Computed properties of TaMoAs4 (C2/m)

This crystal was modelled from WMoAs4 (C2/m; itself made from MoSi2 by substitution) by replacing W by Ta.

Method
VASP relaxed the cell in PBE+D3(BJ), with PBE PAW potentials (As, Mo_sv, Ta_pv), a 450 eV cutoff, Gaussian smearing of 0.1 eV.

Computing times, on virtual CPUs of a shared server
Method | k-points | One run
PBE+D3(BJ) (VASP) | 12×12×7 | not given
r2SCAN (GPAW) | 12×12×7 | 14 min on 8 CPUs
One run is the wall time to compute the 6-atom cell from scratch, at fixed geometry with those k-points, plus any analysis of its bands, orbitals and charges, which differs between methods.

The cell's proportions changed by 63% as it relaxed. The density of states is a broadened average over interpolated bands, and can be 20% or more from the value at the Fermi level itself.

Structure
The crystal is monoclinic (C2/m). Its primitive cell in fractional coordinates:
a, b, c = 6.8, 6.8, 6.752 Å; α, β, γ = 138.22°, 138.22°, 28.73°
As 0.3372 0.3372 0.5081
As 0.6638 0.6638 0.9976
As 0.3362 0.3362 0.0024
As 0.6628 0.6628 0.4919
Mo 0 0 0
Ta 0 0 0.5

Properties
Property | PBE+D3(BJ)
Formation energy (eV/atom) | −0.193
Volume per atom (Å³) | 15.97
Density of states at E_F (states/eV per atom) | 0.52

It has no band gap in PBE+D3(BJ), and the states at the Fermi level are mainly Mo d, As p and Ta d.